Crystal record: TmDyFe8C2 (P6/mmm)

The starting structure is that of DyNi4B (Cmmm), with the Dy on one of its sites replaced by Tm, Ni replaced by Fe, and B replaced by C.

Method
VASP relaxed the atoms and the lattice in PBE, with PBE PAW potentials (C, Fe_pv, Dy_3, Tm_3), a 520 eV cutoff, Gaussian smearing of 0.1 eV and 6×6×4 k-points along the computed cell's own vectors. The spins are collinear and spin–orbit coupling is left out, so no moment has an orbital part. An atom's moment is the part within a sphere round it, so the atoms' moments needn't add up to the cell's. In a test, such moments on V to Ni lay typically 0.2 to 0.4 μB from measured ordered moments. In a test, a search of spin orders like the one below ended with antiparallel spins for three in four known antiferromagnets, and with parallel ones for seven in eight ferromagnets.

Computing times, on virtual CPUs of a shared server
Method | k-points | Work | Runs | Total CPU time
PBE (VASP) | 6×6×4 | 1 cell of 12 atoms, relaxed | 7 | 42 h
A total includes any relaxation, mostly from another method's geometry, and further runs for band edges, spin states, other properties or references, whose cells and meshes can differ.

The 4f electrons of Dy are frozen in the core, as in Dy³⁺, so no computed moment includes theirs. By Hund's rules the free ion has 10 μB, from spin and orbit together, and a crystal's field can lower that. The 4f electrons of Tm are frozen in the core, as in Tm³⁺, so no computed moment includes theirs. By Hund's rules the free ion has 7 μB, from spin and orbit together, and a crystal's field can lower that. The PBE formation energy is against the pure elements, each relaxed by the same method, and has no fitted corrections. In a test on known compounds, such values lay typically 0.05 eV per atom from measured enthalpies, and over 0.18 in one case of ten. It doesn't show whether the crystal is stable against other compounds.

Structure
The crystal is hexagonal (P6/mmm). Its 12-atom cell in extended XYZ format, in Å:
12
Lattice="2.522 -4.3682 0 2.522 4.3682 0 0 0 6.7623" pbc="T T T"
C 2.522 2.912 3.381
C 2.522 -2.912 3.381
Fe 2.522 2.912 0
Fe 2.522 -2.912 0
Fe 0 0 4.748
Fe 1.261 2.184 4.748
Fe 1.261 -2.184 4.748
Fe 0 0 2.015
Fe 1.261 2.184 2.015
Fe 1.261 -2.184 2.015
Dy 2.522 0 3.381
Tm 2.522 0 0

Spin moments in μB, without the 4f electrons of Dy and Tm, in the same order of atoms:
PBE: −0.07 −0.07 2.53 2.53 1.61 1.61 1.61 1.61 1.61 1.61 −0.35 −0.35

Results
Property | Method and value
Net spin moment of the 12-atom cell, without the 4f electrons of Dy and Tm | PBE gives 13.67 μB
Formation energy | PBE gives −0.127 eV/atom
Volume | PBE gives 12.42 Å³ per atom

In PBE the state given has antiparallel spins that don't cancel, and no gap or one of under 0.1 eV. Its spins started with sizes of 3 μB on Fe. The crystal was first relaxed from a start with parallel spins, and two other patterns of signs were then tried at that geometry. The first state is the one given. The nearest other had antiparallel spins that cancel, and lay 11 meV per atom of Fe above it. An order that wasn't tried may lie lower. The relaxation kept the symmetry of the atoms and their starting spins. Any distortions of under 0.02 Å were then averaged out. The crystal started in the space group Cmmm and ended in P6/mmm.